Relaxed structures: CdZn4S5

Films of CdZn4S5 with (11-20) faces were cut to different thicknesses. Each has the bulk's composition, and bare surfaces. Indices refer to the conventional cell of the ordered crystal (R3m). The in-plane lattice was held at the bulk's, and all atoms relaxed.

The (11-20) surface of CdZn4S5 (R3m), 3.8 Å film, relaxed in PBEsol:
20
Lattice="15.9814 0 0 -0.9235 6.5895 0 0 0 14.9209" pbc="T T F"
S 0.319 5.54 6.144
S 10.436 0.125 6.406
S 3.916 1.601 6.409
S 13.214 2.676 6.381
S 6.717 4.156 6.408
Cd 15.432 3.459 7.115
Zn 2.281 6.15 7.076
Zn 12.478 0.692 7.182
Zn 5.963 2.169 7.168
Zn 8.759 4.731 7.174
Zn 9.221 1.436 7.747
Zn 12.016 3.987 7.739
Cd 15.894 0.165 7.806
Zn 2.743 2.855 7.845
Zn 5.501 5.464 7.752
S 7.179 0.861 8.513
S 9.975 3.419 8.515
S 3.455 4.896 8.512
S 12.752 5.971 8.54
S 0.781 2.245 8.777

The (11-20) surface of CdZn4S5 (R3m), 5.8 Å film, relaxed in PBEsol:
30
Lattice="15.9814 0 0 -0.9235 6.5895 0 0 0 16.8418" pbc="T T F"
S 0.216 5.682 6.182
S 10.314 0.253 6.429
S 3.867 1.658 6.42
S 13.02 2.856 6.404
S 6.61 4.262 6.428
Cd 15.372 3.445 6.699
Zn 12.448 0.746 6.928
Zn 5.995 2.159 6.923
Zn 8.745 4.748 6.927
Zn 2.304 6.134 6.874
S 7.165 0.876 8.421
Zn 9.49 1.159 8.421
S 0.745 2.273 8.421
Zn 3.056 2.546 8.421
S 9.924 3.469 8.421
Zn 12.259 3.752 8.421
S 3.443 4.875 8.421
Zn 5.775 5.161 8.421
S 12.726 6.067 8.421
Cd -0.719 6.425 8.421
Zn 12.448 0.746 9.913
Zn 5.995 2.159 9.919
Zn 8.745 4.748 9.915
Zn 2.304 6.134 9.968
Cd 15.372 3.445 10.143
S 10.314 0.253 10.413
S 3.867 1.658 10.422
S 13.02 2.856 10.438
S 6.61 4.262 10.413
S 0.216 5.682 10.66

The (11-20) surface of CdZn4S5 (R3m), 7.7 Å film, relaxed in PBEsol:
40
Lattice="15.9814 0 0 -0.9235 6.5895 0 0 0 18.7626" pbc="T T F"
S 0.258 5.655 6.056
S 10.293 0.259 6.425
S 3.866 1.661 6.421
S 13.015 2.859 6.389
S 6.624 4.255 6.423
Cd 15.35 3.492 6.77
Zn 2.276 6.152 6.932
Zn 12.393 0.789 7.028
Zn 5.961 2.192 7.032
Zn 8.721 4.782 7.04
Cd -0.818 6.497 8.144
Zn 9.428 1.219 8.323
Zn 2.993 2.606 8.322
Zn 12.219 3.814 8.317
Zn 5.728 5.215 8.308
S 7.122 0.912 8.499
S 0.699 2.304 8.47
S 9.905 3.505 8.494
S 3.418 4.911 8.46
S 12.677 6.11 8.472
S 10.367 0.211 10.269
S 3.879 1.616 10.302
S 13.139 2.816 10.29
S 6.66 4.207 10.263
S 0.237 5.598 10.292
Zn 12.681 0.52 10.445
Zn 8.966 4.514 10.439
Zn 2.532 5.9 10.44
Zn 6.19 1.921 10.455
Cd -0.356 3.202 10.619
Zn 9.183 1.487 11.723
Zn 11.931 4.083 11.735
Zn 5.499 5.487 11.731
Zn 2.738 2.857 11.831
Cd 15.812 0.197 11.993
S 7.085 0.961 12.339
S 9.831 3.554 12.338
S 3.404 4.955 12.341
S 12.553 6.154 12.374
S 0.72 2.36 12.706
